Relaxed structures: GeSe2O6

Films of GeSe2O6 with (010) faces were cut to different thicknesses. Each has the bulk's composition, and bare surfaces. Indices refer to the conventional cell of the ordered crystal (P21/c). The in-plane lattice was held at the bulk's, and all atoms relaxed.

GeSe2O6 (P21/c), relaxed in r2SCAN (VASP):
{"group": "P2_1/c", "cell": {"a": 5.077, "b": 6.856, "c": 8.838, "beta": 124.09}, "sites": [["Ge", "2a", 0, 0, 0], ["O", "4e", 0.1951, 0.5874, 0.7427], ["O", "4e", 0.286, 0.6609, 0.4844], ["O", "4e", 0.2864, 0.2147, 0.0859], ["Se", "4e", 0.312, 0.673, 0.2973]]}

GeSe2O6 (P21/c), relaxed in PBE (GPAW):
{"group": "P2_1/c", "cell": {"a": 5.139, "b": 6.969, "c": 8.992, "beta": 124.1}, "sites": [["Ge", "2a", 0, 0, 0], ["O", "4e", 0.1941, 0.5875, 0.7428], ["O", "4e", 0.2854, 0.6626, 0.485], ["O", "4e", 0.2879, 0.2148, 0.0866], ["Se", "4e", 0.3105, 0.6736, 0.2981]]}

GeSe2O6 (P21/c), relaxed in RPBE (SIESTA):
{"group": "P2_1/c", "cell": {"a": 5.241, "b": 6.965, "c": 9.171, "beta": 124.16}, "sites": [["Ge", "2a", 0, 0, 0], ["O", "4e", 0.1984, 0.5771, 0.7471], ["O", "4e", 0.2767, 0.2244, 0.0795], ["O", "4e", 0.2967, 0.6655, 0.4955], ["Se", "4e", 0.3174, 0.6753, 0.3033]]}

The (010) surface of GeSe2O6 (P21/c), 7.0 Å film, relaxed in r2SCAN (VASP):
18
Lattice="5.0767 -0.0085 0 -0.1107 7.3184 0 0 0 19.475" pbc="T T F"
O 3.883 6.944 6.232
Se 4.174 5.265 6.788
O 0.529 1.723 7.033
O 2.726 4.569 7.005
Ge 4.44 0.472 7.803
O 2.773 0.953 8.344
O 4.62 6.08 8.376
Se 1.472 2.087 8.48
O 0.324 1.14 9.341
O 2.807 4.794 10.134
Se 3.955 5.742 10.995
O 2.137 2.425 11.099
O 0.179 4.617 11.131
Ge 1.846 4.135 11.672
O 3.012 5.378 12.442
O 0.243 0.914 12.47
Se 1.691 1.61 12.687
O 1.4 3.289 13.243

The (010) surface of GeSe2O6 (P21/c), 7.0 Å film, relaxed in PBE (GPAW):
18
Lattice="5.139 0.0006 0 -0.0988 7.4466 0 0 0 19.475" pbc="T T F"
O 3.922 7.13 6.111
Se 4.234 5.415 6.636
O 2.788 4.68 6.846
O 0.546 1.75 6.967
Ge 4.493 0.481 7.728
O 2.801 0.917 8.341
O 4.704 6.191 8.266
Se 1.492 2.08 8.442
O 0.32 1.145 9.309
O 2.84 4.869 10.166
Se 4.012 5.804 11.033
O 0.182 4.64 11.134
O 2.184 2.468 11.209
Ge 1.875 4.204 11.747
O 3.066 5.474 12.508
O 0.267 0.956 12.629
Se 1.714 1.691 12.839
O 1.401 3.406 13.364

The (010) surface of GeSe2O6 (P21/c), 7.0 Å film, relaxed in RPBE (SIESTA):
18
Lattice="5.241 0.0038 0 -0.0962 7.5892 0 0 0 19.475" pbc="T T F"
O 3.947 7.377 6.06
Se 4.345 5.574 6.494
O 2.886 4.779 6.7
O 0.553 1.783 6.99
Ge 4.557 0.5 7.737
O 4.888 6.338 8.219
O 2.829 0.78 8.462
Se 1.535 2.077 8.534
O 0.28 1.167 9.406
O 2.852 4.964 10.069
Se 4.107 5.873 10.941
O 0.16 4.573 11.013
O 2.316 2.541 11.256
Ge 1.889 4.293 11.738
O 3.125 5.58 12.485
O 0.314 0.983 12.775
Se 1.773 1.777 12.981
O 1.375 3.581 13.415
